Relaxed structures: PtCuZn3

In PtCuZn3, one Cu atom in 6 was replaced by Cd or Au. All runs used one cell of 30 atoms, in which the atoms and the lattice relaxed.

PtCuZn3 (C2/c), relaxed in PBEsol:
{"group": "C2/c", "cell": {"a": 4.566, "b": 13.473, "c": 4.548, "beta": 108.01}, "sites": [["Cu", "4e", 0, 0.3513, 0.25], ["Pt", "4e", 0, 0.15, 0.25], ["Zn", "4e", 0, 0.0505, 0.75], ["Zn", "4e", 0, 0.2498, 0.75], ["Zn", "4e", 0, 0.449, 0.75]]}

PtCuZn3 (C2/c), relaxed in HSE06:
{"group": "C2/c", "cell": {"a": 4.588, "b": 13.788, "c": 4.579, "beta": 106.26}, "sites": [["Cu", "4e", 0, 0.3496, 0.25], ["Pt", "4e", 0, 0.1492, 0.25], ["Zn", "4e", 0, 0.0504, 0.75], ["Zn", "4e", 0, 0.2488, 0.75], ["Zn", "4e", 0, 0.4466, 0.75]]}

Cd substituting for Cu in PtCuZn3 (C2/c), 1 in 6, relaxed in r2SCAN:
30
Lattice="5.8786 0 -4.2613 -0.9698 -6.8692 -4.4211 -0.9698 6.8692 -4.4211" pbc="T T T"
Zn 3.498 -0.664 -12.013
Zn 0.704 -0.661 -9.99
Pt 2.954 -2.063 -9.828
Zn 2.954 0.707 -9.828
Zn 2.954 3.426 -9.828
Cd 0.015 -2.034 -7.697
Zn 0.015 0.768 -7.697
Pt 2.283 2.036 -7.669
Cu 2.288 4.805 -7.657
Pt 4.595 -4.833 -7.565
Zn 2.375 -3.464 -7.646
Cu 4.59 -2.064 -7.577
Zn 2.41 -0.664 -7.642
Zn 4.503 3.406 -7.589
Zn 4.597 0.734 -7.55
Cu 1.639 -4.812 -5.478
Zn 1.631 0.682 -5.474
Cu -0.639 2.057 -5.494
Zn 1.665 3.378 -5.529
Pt -0.657 4.814 -5.532
Zn -0.665 -3.491 -5.443
Pt 1.656 -2.055 -5.441
Zn -0.674 -0.661 -5.404
Zn 3.924 -0.708 -5.407
Cu 3.924 2.036 -5.407
Zn 0.985 -3.419 -3.276
Zn 0.985 -0.705 -3.276
Zn 3.251 0.734 -3.263
Pt 0.985 2.032 -3.276
Zn 0.338 0.682 -1.078

Cd substituting for Cu in PtCuZn3 (C2/c), 1 in 6, relaxed in PBEsol:
30
Lattice="5.9513 0 -4.3002 -0.9206 -6.7982 -4.3771 -0.9206 6.7982 -4.3771" pbc="T T T"
Zn 3.665 -0.659 -11.968
Zn 0.822 -0.654 -9.913
Pt 3.083 -2.041 -9.791
Zn 3.083 0.698 -9.791
Zn 3.083 3.392 -9.791
Pt 4.698 -4.781 -7.569
Zn 2.466 -3.429 -7.616
Cd 0.107 -2.012 -7.641
Cu 4.692 -2.042 -7.584
Zn 2.5 -0.659 -7.614
Zn 4.701 0.72 -7.555
Zn 0.107 0.767 -7.641
Pt 2.387 2.018 -7.636
Zn 4.62 3.369 -7.588
Cu 2.393 4.756 -7.62
Cu 1.712 -4.762 -5.455
Zn 1.703 0.674 -5.453
Zn 1.734 3.349 -5.501
Pt -0.6 4.764 -5.491
Zn -0.599 -3.449 -5.403
Pt 1.735 -2.034 -5.413
Zn -0.608 -0.654 -5.369
Zn 4.003 -0.7 -5.414
Cu -0.577 2.036 -5.449
Cu 4.003 2.017 -5.414
Zn 1.028 -3.385 -3.264
Zn 1.028 -0.697 -3.264
Zn 3.305 0.72 -3.273
Pt 1.028 2.004 -3.264
Zn 0.352 0.674 -1.074

Cd substituting for Cu in PtCuZn3 (C2/c), 1 in 6, relaxed in HSE06:
30
Lattice="5.9248 0 -4.2934 -0.9832 -6.9462 -4.4624 -0.9832 6.9462 -4.4624" pbc="T T T"
Zn 3.522 -0.671 -12.113
Zn 0.702 -0.704 -10.078
Pt 2.969 -2.075 -9.914
Zn 2.969 0.72 -9.914
Zn 2.969 3.455 -9.914
Cd 0.006 -2.083 -7.767
Zn 0.006 0.793 -7.767
Zn 2.394 -3.49 -7.715
Zn 2.415 -0.671 -7.714
Pt 2.293 2.048 -7.732
Cu 2.295 4.837 -7.733
Pt 4.628 -4.898 -7.632
Cu 4.625 -2.109 -7.632
Zn 4.627 0.771 -7.621
Zn 4.527 3.456 -7.65
Zn 1.679 3.41 -5.578
Pt -0.662 4.882 -5.574
Cu 1.645 -4.842 -5.523
Zn -0.683 -3.536 -5.493
Pt 1.658 -2.064 -5.498
Zn -0.689 -0.704 -5.456
Zn 3.952 -0.749 -5.451
Zn 1.64 0.689 -5.519
Cu -0.649 2.104 -5.548
Cu 3.952 2.077 -5.451
Zn 0.99 -3.448 -3.305
Zn 0.99 -0.71 -3.305
Zn 3.277 0.771 -3.282
Pt 0.99 2.05 -3.305
Zn 0.339 0.689 -1.09

Au substituting for Cu in PtCuZn3 (C2/c), 1 in 6, relaxed in r2SCAN:
30
Lattice="5.926 0 -4.2982 -0.9309 -6.8395 -4.3945 -0.9309 6.8395 -4.3945" pbc="T T T"
Zn 3.655 -0.674 -12.007
Zn 0.776 -0.676 -9.916
Pt 3.048 -2.053 -9.815
Zn 3.048 0.697 -9.815
Zn 3.048 3.395 -9.815
Au 0.085 -1.964 -7.666
Zn 0.085 0.744 -7.666
Zn 0.085 3.417 -7.666
Pt 4.658 -4.803 -7.603
Zn 2.393 -3.433 -7.622
Cu 4.652 -2.054 -7.61
Zn 2.442 -0.674 -7.623
Zn 4.659 0.719 -7.585
Pt 2.369 2.037 -7.633
Zn 4.635 3.407 -7.614
Cu 2.375 4.786 -7.626
Cu 1.694 -4.809 -5.455
Zn -0.589 -3.451 -5.463
Zn 1.698 0.686 -5.458
Cu -0.593 2.031 -5.483
Zn 1.69 3.389 -5.475
Pt -0.635 4.785 -5.544
Pt 1.736 -2.054 -5.394
Zn -0.606 -0.676 -5.417
Zn 3.979 -0.696 -5.421
Cu 3.979 2.048 -5.421
Zn 1.016 -0.69 -3.272
Zn 3.299 0.719 -3.257
Pt 1.016 2.002 -3.272
Zn 0.335 0.686 -1.086

Au substituting for Cu in PtCuZn3 (C2/c), 1 in 6, relaxed in PBEsol:
30
Lattice="5.9604 0 -4.311 -0.9009 -6.7859 -4.3588 -0.9009 6.7859 -4.3588" pbc="T T T"
Zn 3.747 -0.668 -11.952
Zn 0.846 -0.669 -9.85
Pt 3.119 -2.038 -9.772
Zn 3.119 0.691 -9.772
Zn 3.119 3.373 -9.772
Pt 4.714 -4.762 -7.584
Zn 2.446 -3.408 -7.589
Au 0.139 -1.957 -7.616
Cu 4.706 -2.037 -7.594
Zn 2.491 -0.668 -7.591
Zn 0.139 0.739 -7.616
Zn 4.715 0.71 -7.567
Pt 2.425 2.024 -7.6
Zn 0.139 3.39 -7.616
Zn 4.693 3.378 -7.595
Cu 2.432 4.749 -7.591
Pt -0.597 4.748 -5.502
Cu 1.733 -4.769 -5.431
Zn -0.551 -3.421 -5.424
Pt 1.776 -2.038 -5.371
Zn -0.568 -0.669 -5.382
Zn 4.02 -0.689 -5.413
Zn 1.737 0.678 -5.435
Cu -0.555 2.017 -5.442
Cu 4.02 2.032 -5.413
Zn 1.73 3.365 -5.449
Zn 1.04 -0.685 -3.257
Zn 3.325 0.71 -3.258
Pt 1.04 1.984 -3.257
Zn 0.342 0.678 -1.08

Au substituting for Cu in PtCuZn3 (C2/c), 1 in 6, relaxed in HSE06:
30
Lattice="5.9014 0 -4.2939 -0.9722 -6.9417 -4.4524 -0.9722 6.9417 -4.4524" pbc="T T T"
Zn 3.565 -0.684 -12.107
Zn 0.691 -0.721 -10.017
Pt 2.968 -2.073 -9.899
Zn 2.968 0.713 -9.899
Zn 2.968 3.436 -9.899
Au 0.017 -2.017 -7.752
Zn 0.017 0.754 -7.752
Pt 4.605 -4.884 -7.654
Zn 2.331 -3.469 -7.686
Zn 2.371 -0.684 -7.691
Pt 2.303 2.058 -7.692
Zn 4.577 3.473 -7.66
Cu 2.307 4.833 -7.699
Cu 4.6 -2.109 -7.647
Zn 4.602 0.76 -7.636
Cu -0.641 2.084 -5.558
Pt -0.677 4.868 -5.604
Cu 1.647 -4.858 -5.494
Zn -0.64 -3.508 -5.535
Zn -0.657 -0.721 -5.488
Zn 1.655 0.697 -5.499
Zn 1.646 3.433 -5.517
Pt 1.683 -2.074 -5.448
Zn 3.94 -0.74 -5.447
Cu 3.94 2.103 -5.447
Zn 0.989 -3.464 -3.3
Zn 0.989 -0.696 -3.3
Zn 3.278 0.76 -3.257
Pt 0.989 2.034 -3.3
Zn 0.323 0.697 -1.101
